Crystal record: YSc3Pt4Ag4 (Cm)

This crystal was built from YPtAg (Cmcm) by replacing 75% of the Y by Sc in an ordered pattern.

The geometry is from r2SCAN (our DFT code, 500 eV cutoff) under symmetry constraints. Single-point runs followed with the hybrid HSE12+SOC (our DFT code). Values from the hybrid HSE06 (our DFT code) and PBEsol (our DFT code) follow a separate relaxation.

Computing times, on virtual CPUs of a shared AMD EPYC server
Method | k-points | One run
r2SCAN (our DFT code) | 6×5×5 | 2.7 min on 1 CPU
r2SCAN (VASP) | 6×5×5 | not given
PBEsol (our DFT code) | 6×5×5 | 2 min on 1 CPU
HSE12+SOC (our DFT code) | 6×5×5 | 9.2 min on 16 CPUs
HSE06 (our DFT code) | 6×5×5 | 93 s on 8 CPUs
One run is the wall time to compute the 12-atom cell from scratch, at fixed geometry with those k-points, plus any analysis of its bands, orbitals and charges, which differs between methods.

HSE06 tends to make a metal's bands too wide and its moments too large, so a GGA is often nearer to measurement. HSE12+SOC tends to make a metal's bands too wide and its moments too large, so a GGA is often nearer to measurement. HSE12 is a refit of the screened hybrid HSE06, with more exact exchange. The density of states is a broadened average over interpolated bands, and can be 20% or more from the value at the Fermi level itself.

data_YSc3Pt4Ag4
_symmetry_space_group_name_H-M 'Cm'
_symmetry_Int_Tables_number 8
_cell_length_a 9.042
_cell_length_b 10.95
_cell_length_c 5.044
_cell_angle_alpha 90
_cell_angle_beta 116.68
_cell_angle_gamma 90
loop_
_atom_site_label
_atom_site_fract_x
_atom_site_fract_y
_atom_site_fract_z
Sc1 0.4715 0.2499 0.3881
Sc2 0.2805 0 0.6031
Y1 0.7765 0 0.62
Ag1 0.1237 0.1263 0.0026
Ag2 0.1272 0.374 0.0029
Pt1 0.3123 0.2417 0.7507
Pt2 0.4286 0 0.2279
Pt3 0.9449 0 0.2604

Formation energy (eV/atom): r2SCAN gives −0.831, HSE06 gives −0.857, PBEsol gives −0.760
Volume per atom (Å³): r2SCAN gives 18.59, HSE06 gives 18.72, PBEsol gives 18.08
Density of states within 0.4 eV of E_F (states/eV per atom): r2SCAN gives 0.48, HSE06 gives 0.41, PBEsol gives 0.50, HSE12+SOC gives 0.37

It has no band gap in r2SCAN. It has none in HSE12+SOC or HSE06 either.

At 0 K, the machine-learned potential PET-MAD-S 1.6 finds no imaginary vibration in a supercell of 24 atoms. Its r2SCAN energy of mixing from YPtAg and ScPtAg in the Cmcm structure is +11 meV/atom.